Relaxed structures: Al2AsSb

Biaxial strain was applied to Al2AsSb in the (10-10) plane. Positive strain is tensile. Indices refer to the conventional cell of the ordered crystal (R3m). On the cubic axes of the simpler crystal in which As and Sb aren't told apart, (10-10) is of the type {211}. The atoms and the rest of the lattice relaxed, so that the only stress is the imposed one.

Al2AsSb (R3m), +0.8% biaxial strain in the (10-10) plane, relaxed in PBE (VASP):
{"group": "Cm", "cell": {"a": 7.291, "b": 4.265, "c": 7.381, "beta": 109.0}, "sites": [["Al", "2a", 0.0063, 0.5, 0.5169], ["Al", "2a", 0.4952, 0.5, 0.9851], ["As", "2a", 0.1246, 0.5, 0.8753], ["Sb", "2a", 0.1239, 0, 0.3728]]}

Al2AsSb (R3m), +1.6% biaxial strain in the (10-10) plane, relaxed in PBE (VASP):
{"group": "Cm", "cell": {"a": 7.257, "b": 4.299, "c": 7.421, "beta": 108.59}, "sites": [["Al", "2a", 0.0071, 0.5, 0.5171], ["Al", "2a", 0.4956, 0.5, 0.9856], ["As", "2a", 0.1239, 0.5, 0.8746], ["Sb", "2a", 0.1234, 0, 0.3726]]}

Al2AsSb (R3m), +2.4% biaxial strain in the (10-10) plane, relaxed in PBE (VASP):
{"group": "Cm", "cell": {"a": 7.223, "b": 4.333, "c": 7.462, "beta": 108.18}, "sites": [["Al", "2a", 0.0078, 0.5, 0.5174], ["Al", "2a", 0.4959, 0.5, 0.986], ["As", "2a", 0.1233, 0.5, 0.8741], ["Sb", "2a", 0.1229, 0, 0.3725]]}

Al2AsSb (R3m), +2.4% biaxial strain in the (10-10) plane, other dimensions held, relaxed in PBE (VASP):
{"group": "Cm", "cell": {"a": 7.328, "b": 4.333, "c": 7.499, "beta": 109.01}, "sites": [["Al", "2a", 0.0069, 0.5, 0.5167], ["Al", "2a", 0.4958, 0.5, 0.9858], ["As", "2a", 0.124, 0.5, 0.8742], ["Sb", "2a", 0.1233, 0, 0.3733]]}
